Relaxed structures: SnPb4SSe4

A uniaxial stress strained SnPb4SSe4 along [100]. Positive strain is tensile. The atoms and the rest of the lattice relaxed, so that the only stress is the imposed one.

SnPb4SSe4 (I4mm), -1% uniaxial strain along [100], relaxed in rev-vdW-DF2 (VASP):
{"group": "Imm2", "cell": {"a": 4.272, "b": 4.344, "c": 30.504}, "sites": [["Pb", "2a", 0, 0, 0.3996], ["Pb", "2a", 0, 0, 0.6007], ["Pb", "2a", 0, 0, 0.8021], ["Pb", "2a", 0, 0, 0.9979], ["S", "2a", 0, 0, 0.9003], ["Se", "2a", 0, 0, 0.101], ["Se", "2a", 0, 0, 0.2986], ["Se", "2a", 0, 0, 0.4993], ["Se", "2a", 0, 0, 0.7008], ["Sn", "2a", 0, 0, 0.1998]]}

SnPb4SSe4 (I4mm), -0.5% uniaxial strain along [100], relaxed in rev-vdW-DF2 (VASP):
{"group": "Imm2", "cell": {"a": 4.294, "b": 4.329, "c": 30.505}, "sites": [["Pb", "2a", 0, 0, 0.3994], ["Pb", "2a", 0, 0, 0.6005], ["Pb", "2a", 0, 0, 0.8018], ["Pb", "2a", 0, 0, 0.9976], ["S", "2a", 0, 0, 0.9004], ["Se", "2a", 0, 0, 0.1013], ["Se", "2a", 0, 0, 0.2989], ["Se", "2a", 0, 0, 0.4995], ["Se", "2a", 0, 0, 0.701], ["Sn", "2a", 0, 0, 0.1996]]}

SnPb4SSe4 (I4mm), +0.5% uniaxial strain along [100], relaxed in rev-vdW-DF2 (VASP):
{"group": "Imm2", "cell": {"a": 4.301, "b": 4.337, "c": 30.495}, "sites": [["Pb", "2b", 0, 0.5, 0.0023], ["Pb", "2b", 0, 0.5, 0.1982], ["Pb", "2b", 0, 0.5, 0.3995], ["Pb", "2b", 0, 0.5, 0.6006], ["S", "2b", 0, 0.5, 0.0996], ["Se", "2b", 0, 0.5, 0.299], ["Se", "2b", 0, 0.5, 0.5005], ["Se", "2b", 0, 0.5, 0.7011], ["Se", "2b", 0, 0.5, 0.8988], ["Sn", "2b", 0, 0.5, 0.8004]]}

SnPb4SSe4 (I4mm), +1% uniaxial strain along [100], relaxed in rev-vdW-DF2 (VASP):
{"group": "Imm2", "cell": {"a": 4.286, "b": 4.358, "c": 30.485}, "sites": [["Pb", "2b", 0, 0.5, 0.0021], ["Pb", "2b", 0, 0.5, 0.1979], ["Pb", "2b", 0, 0.5, 0.3993], ["Pb", "2b", 0, 0.5, 0.6004], ["S", "2b", 0, 0.5, 0.0997], ["Se", "2b", 0, 0.5, 0.2992], ["Se", "2b", 0, 0.5, 0.5007], ["Se", "2b", 0, 0.5, 0.7013], ["Se", "2b", 0, 0.5, 0.899], ["Sn", "2b", 0, 0.5, 0.8003]]}

SnPb4SSe4 (I4mm), +1% uniaxial strain along [100], other dimensions held, relaxed in rev-vdW-DF2 (VASP):
{"group": "Imm2", "cell": {"a": 4.315, "b": 4.358, "c": 30.503}, "sites": [["Pb", "2b", 0, 0.5, 0.0024], ["Pb", "2b", 0, 0.5, 0.1982], ["Pb", "2b", 0, 0.5, 0.3994], ["Pb", "2b", 0, 0.5, 0.6005], ["S", "2b", 0, 0.5, 0.0996], ["Se", "2b", 0, 0.5, 0.299], ["Se", "2b", 0, 0.5, 0.5005], ["Se", "2b", 0, 0.5, 0.701], ["Se", "2b", 0, 0.5, 0.8988], ["Sn", "2b", 0, 0.5, 0.8004]]}
